Relaxed structures: GaAlNP

Films of GaAlNP with (110) faces were cut to different thicknesses. Each has the bulk's composition, and bare surfaces. Indices refer to the conventional cell of the ordered crystal (Pmc21). The in-plane lattice was held at the bulk's, and all atoms relaxed.

GaAlNP (Pmc21), relaxed in HSE06:
{"group": "Pmc2_1", "cell": {"a": 3.512, "b": 6.049, "c": 5.681}, "sites": [["Al", "2b", 0.5, 0.1284, 0.4634], ["Ga", "2a", 0, 0.2948, 0.0338], ["N", "2b", 0.5, 0.1436, 0.1295], ["P", "2a", 0, 0.3274, 0.6234]]}

GaAlNP (Pmc21), relaxed in r2SCAN+D3(BJ)-ATM:
{"group": "Pmc2_1", "cell": {"a": 3.502, "b": 6.03, "c": 5.672}, "sites": [["Al", "2b", 0.5, 0.1292, 0.4636], ["Ga", "2a", 0, 0.2955, 0.0328], ["N", "2b", 0.5, 0.1435, 0.1296], ["P", "2a", 0, 0.3281, 0.624]]}

The (110) surface of GaAlNP (Pmc21), 6.1 Å film, relaxed in HSE06:
16
Lattice="5.6803 0 0 0 6.9933 0 0 0 17.2765" pbc="T T F"
P 3.585 5.402 5.84
N 3.664 1.758 6.828
Ga 5.622 5.609 6.824
Ga 2.948 3.462 6.908
N 0.843 0.227 7.079
Al 2.686 0.221 7.093
Al 5.441 1.667 7.068
P 0.772 3.654 7.767
P 3.612 6.866 9.509
Al 2.601 1.86 10.208
N 3.683 3.299 10.198
Al 5.526 3.306 10.184
Ga 0.108 0.064 10.369
N 0.824 1.768 10.449
Ga 2.782 4.911 10.453
P 0.745 5.117 11.437

The (110) surface of GaAlNP (Pmc21), 6.1 Å film, relaxed in PBEsol:
16
Lattice="5.6857 0 0 0 6.9825 0 0 0 17.2765" pbc="T T F"
P 3.579 5.38 5.87
N 3.663 1.747 6.877
Ga 5.611 5.595 6.853
Ga 2.973 3.462 6.989
N 0.842 0.209 7.145
Al 5.447 1.659 7.128
Al 2.693 0.196 7.153
P 0.777 3.657 7.777
P 3.62 6.847 9.499
Al 2.604 1.861 10.149
N 3.685 3.311 10.132
Al 5.536 3.325 10.123
Ga 0.13 0.058 10.287
N 0.82 1.773 10.4
Ga 2.768 4.908 10.423
P 0.736 5.123 11.406

The (110) surface of GaAlNP (Pmc21), 6.1 Å film, relaxed in r2SCAN:
16
Lattice="5.6891 0 0 0 6.9933 0 0 0 17.2765" pbc="T T F"
P 3.593 5.397 5.863
N 3.668 1.756 6.836
Ga 5.632 5.605 6.828
Ga 2.952 3.461 6.923
N 0.843 0.226 7.085
Al 2.689 0.216 7.109
Al 5.451 1.669 7.059
P 0.773 3.653 7.757
P 3.618 6.866 9.519
Al 2.606 1.857 10.217
N 3.688 3.301 10.191
Al 5.534 3.31 10.168
Ga 0.107 0.065 10.353
N 0.824 1.77 10.441
Ga 2.787 4.914 10.448
P 0.748 5.122 11.414

The (110) surface of GaAlNP (Pmc21), 6.1 Å film, relaxed in r2SCAN+D3(BJ)-ATM:
16
Lattice="5.6722 0 0 0 6.9722 0 0 0 17.2765" pbc="T T F"
P 3.58 5.386 5.858
N 3.657 1.758 6.842
Ga 5.61 5.595 6.836
Ga 2.944 3.461 6.934
N 0.841 0.23 7.101
Al 2.684 0.218 7.114
Al 5.437 1.674 7.071
P 0.772 3.653 7.772
P 3.608 6.835 9.505
Al 2.601 1.842 10.206
N 3.677 3.286 10.176
Al 5.52 3.297 10.163
Ga 0.108 0.054 10.342
N 0.821 1.757 10.434
Ga 2.774 4.893 10.44
P 0.744 5.102 11.418

The (110) surface of GaAlNP (Pmc21), 9.1 Å film, relaxed in HSE06:
24
Lattice="5.6803 0 0 0 6.9933 0 0 0 20.3084" pbc="T T F"
P 3.474 5.282 6.202
Al 5.369 1.601 7.02
N 3.608 1.71 6.967
Ga 5.541 5.557 7.021
Al 2.679 0.185 7.386
N 0.755 0.19 7.573
P 0.782 3.523 7.586
Ga 3.13 3.422 7.669
P 3.58 0.012 9.592
Ga 0.244 0.252 9.624
N 3.639 3.411 9.72
Al 5.541 3.32 9.792
Al 2.701 1.97 10.516
N 0.799 1.878 10.588
Ga 3.084 5.038 10.684
P 0.739 5.277 10.717
Ga 0.29 1.867 12.639
P 3.622 1.766 12.722
N 3.595 5.099 12.735
Al 5.519 5.105 12.923
N 0.768 3.579 13.341
Al 2.529 3.688 13.288
Ga 2.701 6.726 13.287
P 0.633 0.007 14.106

The (110) surface of GaAlNP (Pmc21), 9.1 Å film, relaxed in PBEsol:
24
Lattice="5.6857 0 0 0 6.9825 0 0 0 20.3084" pbc="T T F"
P 3.471 5.264 6.199
Al 5.375 1.608 7.03
N 3.603 1.714 6.972
Ga 5.529 5.551 7.038
Al 2.681 0.175 7.392
N 0.758 0.189 7.58
P 0.793 3.531 7.59
Ga 3.137 3.427 7.684
P 3.592 0.006 9.589
Ga 0.247 0.248 9.62
N 3.644 3.408 9.719
Al 5.549 3.319 9.79
Al 2.706 1.962 10.518
N 0.801 1.873 10.589
Ga 3.09 5.033 10.688
P 0.749 5.275 10.719
Ga 0.294 1.855 12.624
P 3.636 1.75 12.719
N 3.601 5.092 12.728
Al 5.524 5.106 12.917
N 0.76 3.567 13.337
Al 2.532 3.673 13.278
Ga 2.686 6.712 13.27
P 0.628 0.017 14.11

The (110) surface of GaAlNP (Pmc21), 9.1 Å film, relaxed in r2SCAN:
24
Lattice="5.6891 0 0 0 6.9933 0 0 0 20.3084" pbc="T T F"
P 3.487 5.284 6.209
Al 5.383 1.604 7.011
N 3.618 1.711 6.972
Ga 5.554 5.555 7.017
Al 2.683 0.185 7.39
N 0.758 0.191 7.57
P 0.786 3.526 7.582
Ga 3.127 3.424 7.664
P 3.583 0.011 9.596
Ga 0.231 0.249 9.628
N 3.643 3.41 9.723
Al 5.547 3.323 9.789
Al 2.703 1.966 10.52
N 0.798 1.88 10.586
Ga 3.076 5.04 10.68
P 0.739 5.278 10.713
Ga 0.283 1.865 12.644
P 3.63 1.763 12.726
N 3.603 5.098 12.738
Al 5.528 5.105 12.919
N 0.773 3.578 13.336
Al 2.539 3.685 13.298
Ga 2.71 6.727 13.292
P 0.643 0.006 14.1

The (110) surface of GaAlNP (Pmc21), 9.1 Å film, relaxed in r2SCAN+D3(BJ)-ATM:
24
Lattice="5.6722 0 0 0 6.9722 0 0 0 20.3084" pbc="T T F"
P 3.473 5.267 6.209
Al 5.369 1.603 7.015
N 3.605 1.708 6.974
Ga 5.535 5.539 7.023
Al 2.676 0.183 7.393
N 0.756 0.191 7.578
P 0.784 3.519 7.593
Ga 3.12 3.418 7.673
P 3.574 0.009 9.594
Ga 0.232 0.248 9.627
N 3.632 3.4 9.721
Al 5.531 3.314 9.792
Al 2.695 1.959 10.516
N 0.796 1.873 10.587
Ga 3.069 5.026 10.682
P 0.738 5.264 10.714
Ga 0.284 1.856 12.636
P 3.62 1.754 12.716
N 3.592 5.082 12.731
Al 5.512 5.09 12.915
N 0.769 3.565 13.334
Al 2.533 3.67 13.293
Ga 2.698 6.706 13.285
P 0.637 0.007 14.099

The (110) surface of GaAlNP (Pmc21), 12.1 Å film, relaxed in HSE06:
32
Lattice="5.6803 0 0 0 6.9933 0 0 0 23.3403" pbc="T T F"
P 3.448 5.303 6.191
Al 5.346 1.602 7.042
N 3.585 1.722 7.009
Ga 5.511 5.578 7.024
Al 2.66 0.187 7.411
P 0.768 3.536 7.529
N 0.733 0.196 7.619
Ga 3.114 3.453 7.682
P 3.56 6.987 9.609
Ga 0.212 0.257 9.669
Al 5.52 3.343 9.723
N 3.628 3.449 9.718
Al 2.701 1.986 10.48
N 0.793 1.934 10.561
P 0.76 5.234 10.706
Ga 3.103 5.055 10.803
Ga 0.263 1.998 12.537
P 3.6 1.818 12.634
N 3.633 5.118 12.779
Al 5.541 5.066 12.86
N 0.788 3.603 13.622
Al 2.68 3.709 13.617
P 0.72 0.066 13.731
Ga 3.052 6.795 13.671
Ga 0.274 3.599 15.658
N 3.573 6.856 15.721
P 3.608 3.516 15.812
Al 5.501 6.865 15.929
Ga 2.671 1.474 16.317
N 0.745 5.33 16.331
Al 2.506 5.451 16.298
P 0.608 1.749 17.149

The (110) surface of GaAlNP (Pmc21), 12.1 Å film, relaxed in PBEsol:
32
Lattice="5.6857 0 0 0 6.9825 0 0 0 23.3403" pbc="T T F"
P 3.442 5.289 6.189
N 3.578 1.726 7.025
Ga 5.495 5.576 7.045
Al 5.35 1.609 7.06
Al 2.66 0.177 7.425
P 0.778 3.548 7.524
N 0.735 0.196 7.637
Ga 3.118 3.463 7.699
P 3.572 6.967 9.615
Ga 0.213 0.256 9.675
Al 5.529 3.346 9.716
N 3.632 3.45 9.718
Al 2.707 1.98 10.479
N 0.797 1.934 10.558
P 0.771 5.231 10.71
Ga 3.109 5.048 10.813
Ga 0.267 1.994 12.528
P 3.614 1.81 12.631
N 3.64 5.107 12.782
Al 5.55 5.061 12.862
N 0.789 3.592 13.622
Al 2.686 3.695 13.624
P 0.729 0.074 13.725
Ga 3.056 6.785 13.665
Ga 0.275 3.579 15.641
N 3.578 6.845 15.704
P 3.621 3.493 15.817
Al 5.503 6.864 15.916
Ga 2.652 1.465 16.296
N 0.735 5.315 16.316
Al 2.507 5.433 16.281
P 0.599 1.753 17.151

The (110) surface of GaAlNP (Pmc21), 12.1 Å film, relaxed in r2SCAN:
32
Lattice="5.6891 0 0 0 6.9933 0 0 0 23.3403" pbc="T T F"
P 3.463 5.304 6.197
Al 5.361 1.604 7.032
N 3.596 1.722 7.014
Ga 5.525 5.575 7.018
Al 2.667 0.185 7.415
P 0.773 3.539 7.525
N 0.738 0.196 7.617
Ga 3.113 3.454 7.677
P 3.564 6.986 9.614
Ga 0.201 0.253 9.672
Al 5.527 3.346 9.72
N 3.633 3.446 9.719
Al 2.702 1.984 10.484
N 0.791 1.934 10.558
P 0.76 5.235 10.703
Ga 3.098 5.058 10.799
Ga 0.253 1.995 12.541
P 3.605 1.817 12.637
N 3.636 5.118 12.782
Al 5.547 5.068 12.857
N 0.788 3.606 13.622
Al 2.683 3.706 13.62
P 0.72 0.066 13.726
Ga 3.045 6.8 13.668
Ga 0.268 3.598 15.663
N 3.582 6.857 15.723
P 3.617 3.513 15.815
Al 5.511 6.867 15.925
Ga 2.681 1.477 16.322
N 0.752 5.331 16.327
Al 2.517 5.448 16.308
P 0.618 1.749 17.143

The (110) surface of GaAlNP (Pmc21), 12.1 Å film, relaxed in r2SCAN+D3(BJ)-ATM:
32
Lattice="5.6722 0 0 0 6.9722 0 0 0 23.3403" pbc="T T F"
P 3.448 5.288 6.202
Al 5.346 1.602 7.041
N 3.583 1.719 7.021
Ga 5.505 5.561 7.029
Al 2.658 0.184 7.425
P 0.771 3.533 7.538
N 0.735 0.197 7.631
Ga 3.105 3.449 7.69
P 3.555 6.963 9.618
Ga 0.202 0.252 9.676
Al 5.512 3.338 9.726
N 3.622 3.438 9.722
Al 2.695 1.978 10.485
N 0.79 1.929 10.562
P 0.76 5.221 10.708
Ga 3.09 5.043 10.804
Ga 0.254 1.988 12.536
P 3.596 1.81 12.633
N 3.626 5.102 12.778
Al 5.531 5.054 12.855
N 0.786 3.593 13.618
Al 2.676 3.693 13.614
P 0.719 0.068 13.722
Ga 3.038 6.779 13.664
Ga 0.269 3.582 15.651
N 3.571 6.834 15.71
P 3.608 3.498 15.802
Al 5.494 6.847 15.915
Ga 2.669 1.47 16.311
N 0.747 5.312 16.319
Al 2.51 5.429 16.299
P 0.612 1.743 17.138

The (110) surface of GaAlNP (Pmc21), 15.2 Å film, relaxed in HSE06:
40
Lattice="5.6803 0 0 0 6.9933 0 0 0 26.3722" pbc="T T F"
P 3.437 5.306 6.192
Al 5.331 1.609 7.032
N 3.57 1.733 6.999
Ga 5.497 5.582 7.033
Al 2.646 0.197 7.4
P 0.754 3.536 7.537
N 0.72 0.206 7.613
Ga 3.101 3.459 7.688
P 3.547 0.01 9.593
Ga 0.197 0.278 9.663
Al 5.505 3.342 9.732
N 3.615 3.459 9.731
Al 2.693 1.99 10.492
N 0.781 1.942 10.594
P 0.756 5.249 10.665
Ga 3.096 5.085 10.806
P 3.586 1.801 12.641
Ga 0.238 2.003 12.575
Al 5.525 5.09 12.796
N 3.629 5.154 12.774
N 0.788 3.662 13.598
Al 2.684 3.725 13.576
P 0.746 0.022 13.731
Ga 3.078 6.812 13.797
Ga 0.256 3.731 15.567
P 3.596 3.567 15.707
N 3.621 6.874 15.778
Al 5.533 6.825 15.881
N 0.775 5.357 16.641
Al 2.665 5.473 16.64
Ga 3.037 1.544 16.709
P 0.707 1.812 16.779
Ga 0.261 5.356 18.684
N 3.56 1.616 18.759
P 3.594 5.279 18.835
Al 5.486 1.625 18.972
Al 2.491 0.213 19.34
Ga 2.657 3.234 19.34
N 0.73 0.089 19.373
P 0.597 3.51 20.18

The (110) surface of GaAlNP (Pmc21), 15.2 Å film, relaxed in PBEsol:
40
Lattice="5.6857 0 0 0 6.9825 0 0 0 26.3722" pbc="T T F"
P 3.431 5.291 6.193
Al 5.333 1.618 7.05
N 3.561 1.739 7.015
Ga 5.479 5.581 7.06
Al 2.644 0.189 7.414
P 0.762 3.548 7.537
N 0.72 0.209 7.632
Ga 3.104 3.469 7.71
P 3.558 0.005 9.598
Ga 0.197 0.282 9.671
Al 5.513 3.345 9.73
N 3.618 3.461 9.737
Al 2.697 1.984 10.495
N 0.784 1.944 10.6
P 0.767 5.25 10.666
Ga 3.102 5.082 10.816
P 3.599 1.789 12.643
Ga 0.24 2.001 12.574
N 3.635 5.147 12.777
Al 5.534 5.089 12.794
N 0.792 3.655 13.595
Al 2.691 3.713 13.578
P 0.756 0.03 13.729
Ga 3.083 6.801 13.798
Ga 0.259 3.72 15.556
P 3.61 3.552 15.706
N 3.627 6.858 15.772
Al 5.54 6.817 15.877
N 0.775 5.341 16.635
Al 2.67 5.457 16.642
Ga 3.04 1.537 16.701
P 0.715 1.815 16.774
N 3.563 1.61 18.741
Ga 0.261 5.333 18.662
P 3.605 5.254 18.835
Al 5.487 1.63 18.959
Al 2.49 0.201 19.322
Ga 2.636 3.221 19.313
N 0.719 0.08 19.357
P 0.588 3.511 20.179

The (110) surface of GaAlNP (Pmc21), 15.2 Å film, relaxed in r2SCAN:
40
Lattice="5.6891 0 0 0 6.9933 0 0 0 26.3722" pbc="T T F"
P 3.453 5.306 6.198
Al 5.347 1.612 7.022
N 3.582 1.732 7.004
Ga 5.512 5.579 7.027
Al 2.654 0.195 7.404
P 0.76 3.54 7.534
N 0.725 0.206 7.611
Ga 3.101 3.46 7.683
P 3.552 0.009 9.597
Ga 0.186 0.274 9.666
Al 5.513 3.345 9.729
N 3.62 3.456 9.732
Al 2.695 1.987 10.495
N 0.78 1.942 10.592
P 0.757 5.25 10.664
Ga 3.092 5.087 10.802
P 3.591 1.799 12.644
Ga 0.229 1.999 12.578
Al 5.531 5.092 12.794
N 3.633 5.153 12.775
N 0.788 3.663 13.597
Al 2.687 3.723 13.578
P 0.746 0.023 13.728
Ga 3.073 6.817 13.794
Ga 0.247 3.728 15.57
P 3.602 3.565 15.708
N 3.625 6.874 15.78
Al 5.539 6.829 15.877
N 0.776 5.36 16.64
Al 2.669 5.47 16.643
Ga 3.031 1.549 16.706
P 0.708 1.813 16.775
Ga 0.256 5.356 18.689
N 3.57 1.616 18.762
P 3.604 5.276 18.838
Al 5.498 1.627 18.968
Ga 2.668 3.236 19.346
N 0.738 0.09 19.369
Al 2.503 0.21 19.35
P 0.608 3.51 20.175

The (110) surface of GaAlNP (Pmc21), 15.2 Å film, relaxed in r2SCAN+D3(BJ)-ATM:
40
Lattice="5.6722 0 0 0 6.9722 0 0 0 26.3722" pbc="T T F"
P 3.438 5.29 6.208
Al 5.332 1.61 7.035
N 3.569 1.73 7.016
Ga 5.492 5.564 7.043
Al 2.645 0.194 7.418
N 0.722 0.207 7.628
P 0.758 3.532 7.552
Ga 3.093 3.454 7.701
P 3.542 0.008 9.606
Ga 0.188 0.274 9.675
Al 5.497 3.337 9.74
N 3.609 3.448 9.74
Al 2.687 1.981 10.502
N 0.778 1.936 10.601
P 0.756 5.237 10.671
Ga 3.084 5.073 10.811
P 3.582 1.792 12.645
Ga 0.23 1.993 12.579
N 3.622 5.138 12.776
Al 5.516 5.078 12.795
N 0.786 3.651 13.596
Al 2.679 3.71 13.577
P 0.746 0.024 13.727
Ga 3.066 6.796 13.793
Ga 0.248 3.716 15.561
P 3.593 3.552 15.701
N 3.614 6.852 15.772
Al 5.523 6.808 15.87
N 0.773 5.341 16.632
Al 2.661 5.452 16.632
Ga 3.024 1.542 16.698
P 0.706 1.809 16.766
N 3.558 1.61 18.744
Ga 0.257 5.335 18.672
P 3.594 5.256 18.821
Al 5.481 1.623 18.954
Al 2.496 0.207 19.337
Ga 2.656 3.225 19.329
N 0.733 0.087 19.357
P 0.602 3.499 20.165
